Relaxed structures: Mg4ZnO5

One point defect at a time was put into Mg4ZnO5: O vacancy (next to 5 Mg and 1 Zn); O vacancy (next to 4 Mg and 2 Zn); Zn-on-Mg antisite (site 2 of 2). The perfect cell has 30 atoms. Its lattice was held, and the atoms relaxed.

A neutral O vacancy (next to 5 Mg and 1 Zn) in Mg4ZnO5 (C2/m), 30-atom cell, relaxed in r2SCAN (VASP):
29
Lattice="-4.9377 -4.4708 0.0013 -4.9377 4.4708 0.0013 3.5927 0 -6.3469" pbc="T T T"
Zn -6.093 0 -5.928
O -2.74 -2.973 -5.705
O -2.734 0 -5.716
O -2.74 2.973 -5.705
Mg -4.032 -1.53 -5.114
Mg 0.88 0 -5.087
Mg -4.032 1.53 -5.114
O -0.455 -1.494 -4.435
O -0.455 1.494 -4.435
Mg -1.858 -2.928 -3.806
Mg -1.813 0 -3.839
Mg -1.858 2.928 -3.806
O -3.18 -1.472 -3.199
O 1.792 0 -3.192
O -3.18 1.472 -3.199
Mg -4.506 -3.003 -2.511
Mg -4.46 0 -2.477
Mg -4.506 3.003 -2.511
O -5.845 -1.477 -1.964
O -0.926 0 -1.975
O -5.845 1.477 -1.964
Mg -2.196 -1.459 -1.274
Mg -7.185 0 -1.284
Mg -2.196 1.459 -1.274
O -3.538 -2.951 -0.687
O -3.538 2.951 -0.687
O -3.555 0 -0.65
Zn -4.931 -1.513 -0.015
Zn -4.931 1.513 -0.015

A neutral O vacancy (next to 5 Mg and 1 Zn) in Mg4ZnO5 (C2/m), 30-atom cell, relaxed in PBEsol (VASP):
29
Lattice="-4.9503 -4.4827 0.0012 -4.9503 4.4827 0.0012 3.6017 0 -6.3629" pbc="T T T"
Zn -6.116 0 -5.971
O -2.744 -2.98 -5.722
O -2.74 0 -5.732
O -2.744 2.98 -5.722
Mg -4.048 -1.531 -5.125
Mg 0.881 0 -5.1
Mg -4.048 1.531 -5.125
O -0.456 -1.498 -4.446
O -0.456 1.498 -4.446
Mg -1.859 -2.94 -3.821
Mg -1.817 0 -3.85
Mg -1.859 2.94 -3.821
O -3.187 -1.477 -3.206
O 1.798 0 -3.2
O -3.187 1.477 -3.206
Mg -4.516 -3.009 -2.515
Mg -4.473 0 -2.482
Mg -4.516 3.009 -2.515
O -5.859 -1.48 -1.967
O -0.926 0 -1.974
O -5.859 1.48 -1.967
Mg -2.2 -1.465 -1.277
Mg -7.199 0 -1.285
Mg -2.2 1.465 -1.277
O -3.55 -2.959 -0.686
O -3.55 2.959 -0.686
O -3.567 0 -0.647
Zn -4.944 -1.514 -0.012
Zn -4.944 1.514 -0.012

A neutral O vacancy (next to 4 Mg and 2 Zn) in Mg4ZnO5 (C2/m), 30-atom cell, relaxed in r2SCAN (VASP):
29
Lattice="-4.9377 -4.4708 0.0013 -4.9377 4.4708 0.0013 3.5927 0 -6.3469" pbc="T T T"
Zn 3.552 0 -6.328
O -2.779 -3.002 -5.691
O -2.798 0 -5.665
O -2.779 3.002 -5.691
Mg -4.065 -1.501 -5.088
Mg -4.065 1.501 -5.088
Mg 0.899 0 -4.975
O -0.457 -1.49 -4.39
O -5.411 0 -4.437
O -0.457 1.49 -4.39
Mg -1.818 -2.964 -3.851
Mg -1.818 2.964 -3.851
Mg -1.831 0 -3.816
O -3.157 -1.48 -3.142
O -8.091 0 -3.138
O -3.157 1.48 -3.142
Mg -4.53 0 -2.607
Mg -4.486 -2.97 -2.503
Mg -4.486 2.97 -2.503
O -5.848 -1.478 -1.944
O -0.943 0 -1.9
O -5.848 1.478 -1.944
Mg -2.161 -1.561 -1.269
Mg -7.171 0 -1.256
Mg -2.161 1.561 -1.269
O -3.573 -2.965 -0.648
O -3.573 2.965 -0.648
Zn -4.734 -1.248 -0.085
Zn -4.734 1.248 -0.085

A neutral Zn-on-Mg antisite (site 2 of 2) in Mg4ZnO5 (C2/m), 30-atom cell, relaxed in r2SCAN (VASP):
30
Lattice="-4.9377 -4.4708 0.0013 -4.9377 4.4708 0.0013 3.5927 0 -6.3469" pbc="T T T"
Zn -6.271 0 -6.325
O -2.728 -2.978 -5.691
O -2.738 0 -5.723
O -2.728 2.978 -5.691
Mg -4.046 -1.485 -5.075
Mg 0.877 0 -5.073
Mg -4.046 1.485 -5.075
O -0.43 -1.509 -4.43
O -5.377 0 -4.416
O -0.43 1.509 -4.43
Mg -1.805 -2.977 -3.819
Zn -1.81 0 -3.817
Mg -1.805 2.977 -3.819
O -3.159 -1.508 -3.162
O 1.792 0 -3.176
O -3.159 1.508 -3.162
Mg -4.488 -2.987 -2.523
Mg -4.479 0 -2.526
Mg -4.488 2.987 -2.523
O -5.842 -1.493 -1.929
O -0.889 0 -1.894
O -5.842 1.493 -1.929
Mg -2.227 -1.49 -1.271
Mg -7.17 0 -1.285
Mg -2.227 1.49 -1.271
O -3.551 -2.981 -0.651
O -3.553 0 -0.651
O -3.551 2.981 -0.651
Zn -4.936 -1.495 -0.003
Zn -4.936 1.495 -0.003

A neutral Zn-on-Mg antisite (site 2 of 2) in Mg4ZnO5 (C2/m), 30-atom cell, relaxed in PBEsol (VASP):
30
Lattice="-4.9503 -4.4827 0.0012 -4.9503 4.4827 0.0012 3.6017 0 -6.3629" pbc="T T T"
Zn -6.291 0 -6.341
O -2.733 -2.986 -5.708
O -2.738 0 -5.737
O -2.733 2.986 -5.708
Mg -4.057 -1.487 -5.089
Mg 0.874 0 -5.086
Mg -4.057 1.487 -5.089
O -0.433 -1.511 -4.441
O -5.391 0 -4.429
O -0.433 1.511 -4.441
Mg -1.809 -2.983 -3.833
Zn -1.814 0 -3.826
Mg -1.809 2.983 -3.833
O -3.166 -1.512 -3.17
O 1.796 0 -3.185
O -3.166 1.512 -3.17
Mg -4.501 -2.996 -2.526
Mg -4.489 0 -2.53
Mg -4.501 2.996 -2.526
O -5.856 -1.497 -1.933
O -0.892 0 -1.9
O -5.856 1.497 -1.933
Mg -2.23 -1.494 -1.274
Mg -7.186 0 -1.288
Mg -2.23 1.494 -1.274
O -3.564 0 -0.651
O -3.563 -2.989 -0.65
O -3.563 2.989 -0.65
Zn -4.947 -1.497 -0.003
Zn -4.947 1.497 -0.003
